Relaxed structures: Hg2Zn4S2Te3Se

In Hg2Zn4S2Te3Se, every Zn atom was replaced by Mg or Cd. Each began in the structure of Hg2Zn4S2Te3Se, and the atoms and the lattice relaxed within its symmetry.

Hg2Zn4S2Te3Se (Cm), relaxed in r2SCAN (VASP):
{"group": "Cm", "cell": {"a": 22.041, "b": 4.214, "c": 7.283, "beta": 109.24}, "sites": [["Hg", "2a", 0.3294, 0.5, 0.5075], ["Hg", "2a", 0.3346, 0, 0.99], ["S", "2a", 0.0403, 0, 0.3721], ["S", "2a", 0.0415, 0.5, 0.8753], ["Se", "2a", 0.3907, 0.5, 0.8893], ["Te", "2a", 0.1971, 0.5, 0.3665], ["Te", "2a", 0.2002, 0, 0.8654], ["Te", "2a", 0.3888, 0, 0.3899], ["Zn", "2a", 0.0086, 0, 0.0059], ["Zn", "2a", 0.0138, 0.5, 0.515], ["Zn", "2a", 0.1514, 0, 0.4866], ["Zn", "2a", 0.1536, 0.5, 0.9865]]}

Hg2Mg4S2Te3Se (Cm), relaxed in PBEsol (VASP):
{"group": "Cm", "cell": {"a": 22.456, "b": 4.354, "c": 7.524, "beta": 109.49}, "sites": [["Hg", "2a", 0.1635, 0.5, 0.0055], ["Hg", "2a", 0.1649, 0, 0.4865], ["Mg", "2a", 0.3463, 0, 0.0124], ["Mg", "2a", 0.3472, 0.5, 0.516], ["Mg", "2a", 0.4853, 0, 0.485], ["Mg", "2a", 0.4938, 0.5, 0.9955], ["S", "2a", 0.4621, 0, 0.1269], ["S", "2a", 0.4622, 0.5, 0.6316], ["Se", "2a", 0.1165, 0, 0.1147], ["Te", "2a", 0.1158, 0.5, 0.6156], ["Te", "2a", 0.2959, 0.5, 0.1319], ["Te", "2a", 0.2964, 0, 0.6283]]}

Hg2Cd4S2Te3Se (Cm), relaxed in PBEsol (VASP):
{"group": "Cm", "cell": {"a": 22.837, "b": 4.402, "c": 7.615, "beta": 109.41}, "sites": [["Cd", "2a", 0.0053, 0, 0.0035], ["Cd", "2a", 0.0108, 0.5, 0.512], ["Cd", "2a", 0.1544, 0, 0.4861], ["Cd", "2a", 0.1564, 0.5, 0.9898], ["Hg", "2a", 0.3351, 0.5, 0.5146], ["Hg", "2a", 0.3367, 0, 0.9932], ["S", "2a", 0.0378, 0, 0.3686], ["S", "2a", 0.0388, 0.5, 0.8741], ["Se", "2a", 0.3814, 0.5, 0.883], ["Te", "2a", 0.2057, 0.5, 0.374], ["Te", "2a", 0.2065, 0, 0.87], ["Te", "2a", 0.3812, 0, 0.3811]]}

Hg2Cd4S2Te3Se (Cm), held on the lattice of Hg2Zn4S2Te3Se, relaxed in r2SCAN (VASP) (doubtful: a control may not isolate what it is meant to, or may not be quite as described):
{"group": "Cm", "cell": {"a": 22.039, "b": 4.214, "c": 7.282, "beta": 109.23}, "sites": [["Cd", "2a", 0.0178, 0, 0.9952], ["Cd", "2a", 0.1396, 0, 0.5162], ["Cd", "2a", 0.1713, 0.5, 0.9672], ["Cd", "2a", 0.4996, 0, 0.5061], ["Hg", "2a", 0.3065, 0.5, 0.513], ["Hg", "2a", 0.37, 0, 0.0425], ["S", "2a", 0.0225, 0, 0.3497], ["S", "2a", 0.0507, 0.5, 0.8653], ["Se", "2a", 0.3917, 0.5, 0.8679], ["Te", "2a", 0.1805, 0.5, 0.3478], ["Te", "2a", 0.2303, 0, 0.8706], ["Te", "2a", 0.3695, 0, 0.4085]]}

Hg2Cd4S2Te3Se (Cm), held on the lattice of Hg2Zn4S2Te3Se, relaxed in PBEsol (VASP) (doubtful: a control may not isolate what it is meant to, or may not be quite as described):
{"group": "Cm", "cell": {"a": 21.882, "b": 4.185, "c": 7.236, "beta": 109.27}, "sites": [["Cd", "2a", 0.0036, 0.5, 0.5021], ["Cd", "2a", 0.012, 0, 0.9749], ["Cd", "2a", 0.1388, 0, 0.473], ["Cd", "2a", 0.1723, 0.5, 0.9354], ["Hg", "2a", 0.3068, 0.5, 0.5511], ["Hg", "2a", 0.3641, 0, 0.0878], ["S", "2a", 0.0211, 0, 0.3384], ["S", "2a", 0.0522, 0.5, 0.8647], ["Se", "2a", 0.3877, 0.5, 0.9076], ["Te", "2a", 0.1851, 0.5, 0.32], ["Te", "2a", 0.2311, 0, 0.8327], ["Te", "2a", 0.3752, 0, 0.4624]]}
